Crystal record: TiNb4 (Fmmm)

The starting structure is a calculated one, made by putting other elements into a structure from the Materials Project or the Crystallography Open Database and relaxing it with the learned potential PET-OMat.

Structure relaxed by PBEsol in the program Quantum ESPRESSO. Relaxed separately: the machine-learned potential MACE-MPA-0.

Computing times, on virtual CPUs of a shared Intel Xeon server
Method | k-points | One run
PBEsol (Quantum ESPRESSO) | 14×14×14 | 3.9 min on 16 CPUs
r2SCAN (VASP) | 14×14×14 | not given
TM (VASP) | 14×14×14 | not given
RPA@r2SCAN (VASP) | n/a | not given
MACE-MPA-0 | n/a | under 1 s on 1 CPU
One run is the wall time to compute the 5-atom cell from scratch, at fixed geometry with those k-points, plus any analysis of its bands, orbitals and charges, which differs between methods. The RPA's time for a cell covers about twenty starts of its program, on the primitive cell and several k-meshes, which count as one run.

The density of states is a broadened average over interpolated bands, and can be 20% or more from the value at the Fermi level itself.

data_TiNb4
_symmetry_space_group_name_H-M 'Fmmm'
_symmetry_Int_Tables_number 69
_cell_length_a 3.275
_cell_length_b 4.525
_cell_length_c 23.348
_cell_angle_alpha 90
_cell_angle_beta 90
_cell_angle_gamma 90
loop_
_atom_site_label
_atom_site_fract_x
_atom_site_fract_y
_atom_site_fract_z
Ti1 0 0 0
Nb1 0 0 0.199
Nb2 0 0 0.4018

Formation energy (eV/atom): PBEsol gives 0.010, MACE-MPA-0 gives 0.018
Volume per atom (Å³): PBEsol gives 17.30, MACE-MPA-0 gives 17.98
Density of states at E_F (states/eV per atom): PBEsol gives 1.57

It has no band gap in PBEsol, and the states at the Fermi level are mainly Nb d and Ti d.

At 0 K, MACE-MPA-0 finds almost no stiffness against one strain. The RPA's numerical error is about 5 meV per atom in a crystal with a clear gap and 15 in one without, or at times three times that, so it doesn't resolve smaller differences. In RPA@r2SCAN (VASP), at the PBEsol geometry and so with some strain energy, this crystal's formation energy from the elements is 0.033 eV/atom.